Crystal record: Tl3PS3 (R3m)

Tl3PS3 was modelled from Tl3SbS3 (R3m) by replacing Sb by P.

Method
r2SCAN: meta-GGA DFT (our DFT code), gave the structure
HSE06: hybrid DFT (VASP), at the r2SCAN geometry
PBEsol: plane-wave DFT (our DFT code), relaxed for itself

Computing times, on virtual CPUs of a shared AMD EPYC server
Method | k-points | One run
r2SCAN (our DFT code) | 5×5×5 | 33 s on 1 CPU
PBEsol (our DFT code) | 5×5×5 | 26 s on 1 CPU
GLLB-SC (GPAW) | 5×5×5 | not given
MS0 (VASP) | 5×5×5 | not given
HSE06 (VASP) | 3×3×3 | not given
PBE0 (PySCF) | 3×3×3 | not given
One run is the wall time to compute the 7-atom cell from scratch, at fixed geometry with those k-points, plus any analysis of its bands, orbitals and charges, which differs between methods.

Spin-orbit coupling is left out of the properties listed below, though the crystal holds Tl. The formation energy's elemental references include orthorhombic P and the S8 molecule.

Structure
The crystal is trigonal (R3m). Its primitive cell in extended XYZ format, in Å:
7
Lattice="4.8693 2.8113 2.276 -4.8693 2.8113 2.276 0 -5.6226 2.276" pbc="T T T"
S 0 -1.94 3.883
S -1.68 0.97 3.883
S 1.68 0.97 3.883
P 0 0 3.033
Tl 0 3.41 4.716
Tl 2.953 -1.705 4.716
Tl -2.953 -1.705 4.716

Stability
At 0 K, r2SCAN finds no imaginary vibration at the zone centre, though PBEsol finds a vibration that is very soft or unstable.

Properties
Property | Method and value
Band gap (eV) | r2SCAN gives 0.89, HSE06 gives 1.29, PBEsol gives 0.50
Formation energy (eV/atom) | r2SCAN gives −0.436, PBEsol gives −0.326
Volume per atom (Å³) | r2SCAN gives 26.70, PBEsol gives 24.91
Bulk modulus (GPa) | PBEsol gives 26
Harmonic-mean electron mass (m_e) | r2SCAN gives 0.545, PBEsol gives 0.387

In r2SCAN the gap is indirect; the valence edge is mainly S p and P p; the conduction edge is mainly Tl p and S p. PBE0 typically makes a semiconductor's gap 0.5 eV too wide. The hybrid PBE0 in the program PySCF disagrees on the band gap, giving 1.78 eV. GLLB-SC in the program GPAW disagrees on the band gap, giving 1.66 eV.